TaNbSe3 (Pm)

This crystal was modelled from Ta2Se3 (P21/m) by replacing 50% of the Ta by Nb in an ordered pattern.

Method
The geometry is from PBEsol (VASP, 450 eV cutoff) under symmetry constraints. Values from the machine-learned potential PET-OMAD-S follow a separate relaxation.

Computing times, on virtual CPUs of a shared server
Method | k-points | One run
PBEsol (VASP) | 5×9×4 | not given
r2SCAN (GPAW) | 5×9×4 | 2.9 min on 8 CPUs
PET-OMAD-S | n/a | under 1 s on 1 CPU
One run is the wall time to compute the 10-atom cell from scratch, at fixed geometry with those k-points, plus any analysis of its bands, orbitals and charges, which differs between methods.

The density of states is a broadened average over interpolated bands, and can be 20% or more from the value at the Fermi level itself.

Structure
The crystal is monoclinic (Pm). Its primitive cell in fractional coordinates:
a, b, c = 6.514, 3.371, 9.122 Å; α, β, γ = 90°, 103.68°, 90°
Se 0.7253 0.75 0.5165
Se 0.2764 0.25 0.4863
Se 0.9768 0.75 0.1552
Se 0.0213 0.25 0.8412
Se 0.4806 0.25 0.2066
Se 0.522 0.75 0.7937
Ta 0.1127 0.75 0.636
Ta 0.6836 0.25 0.9981
Nb 0.8866 0.25 0.3641
Nb 0.3147 0.75 0.0024

Properties
Formation energy (eV/atom): PBEsol gives −0.856, PET-OMAD-S gives −0.855
Volume per atom (Å³): PBEsol gives 19.46, PET-OMAD-S gives 19.51
Bulk modulus (GPa): PET-OMAD-S gives 86
Density of states within 0.4 eV of E_F (states/eV per atom): PBEsol gives 0.42

It has no band gap in PBEsol, and the states at the Fermi level are mainly Nb d and Ta d.

Stability
At 0 K, PET-OMAD-S finds it unstable, with imaginary vibration in a supercell of 80 atoms (down to 29i cm⁻¹). Its PBEsol energy of mixing from Ta2Se3 and Nb2Se3 in the P21/m structure is −3 meV/atom.